Triclinic MgZn4Te3Se2 from first principles

MgZn4Te3Se2 was derived from MgZn4O5 (I-4; itself made from ZnO by substitution) by replacing O by Se, then replacing 60% of the Se by Te in an ordered pattern.

Our DFT code relaxed the cell in r2SCAN, with our DFT code's soft PAW datasets, plane waves to 500 eV, Gaussian smearing of 0.02 eV. That geometry also served for the hybrid HSE06 (our DFT code). A copy was also relaxed with PBEsol (our DFT code).

Computing times, on virtual CPUs of a shared AMD EPYC server
Method | k-points | One run
r2SCAN (our DFT code) | 5×5×5 | 2.4 min on 2 CPUs
PBEsol (our DFT code) | 5×5×5 | 3 min on 1 CPU
GLLB-SC (GPAW) | 5×5×5 | not given
r2SCAN0 (our DFT code) | 3×3×3 | 2.3 min on 2 CPUs
HSE06 (our DFT code) | 3×3×3 | 81 s on 2 CPUs
One run is the wall time to compute the 10-atom cell from scratch, at fixed geometry with those k-points, plus any analysis of its bands, orbitals and charges, which differs between methods.

Spin-orbit coupling is left out of the properties listed below, though the crystal holds Te.

Method | Band gap (eV) | Formation energy (eV/atom) | Volume per atom (Å³) | Mean static permittivity
r2SCAN | 1.92 | −0.757 | 26.98 | 9.7
HSE06 | 2.34 | n/a | n/a | n/a
PBEsol | 1.32 | −0.576 | 26.46 | 10.5

In r2SCAN the gap is direct; the valence edge is mainly Te p and Se p. r2SCAN0 typically makes a semiconductor's gap 0.7 eV too wide. The hybrid r2SCAN0 in our DFT code disagrees on the band gap, giving 3.32 eV.

At 0 K, r2SCAN finds no imaginary vibration at the zone centre. Its r2SCAN energy of mixing from MgZn4Se5 and MgZn4Te5 in the I-4 structure is +22 meV/atom.

data_MgZn4Te3Se2
_symmetry_space_group_name_H-M 'P1'
_symmetry_Int_Tables_number 1
_cell_length_a 6.002
_cell_length_b 7.324
_cell_length_c 7.353
_cell_angle_alpha 80.41
_cell_angle_beta 66.1
_cell_angle_gamma 65.96
loop_
_atom_site_label
_atom_site_fract_x
_atom_site_fract_y
_atom_site_fract_z
Te1 0.3409 0.692 0.1033
Te2 0.1348 0.3109 0.894
Se1 0.9729 0.894 0.6835
Se2 0.745 0.5025 0.5056
Te3 0.549 0.1013 0.3177
Mg1 0.5322 0.9953 0.9809
Zn1 0.8961 0.7875 0.4182
Zn2 0.7011 0.4071 0.2179
Zn3 0.3062 0.6061 0.7811
Zn4 0.0718 0.2033 0.5977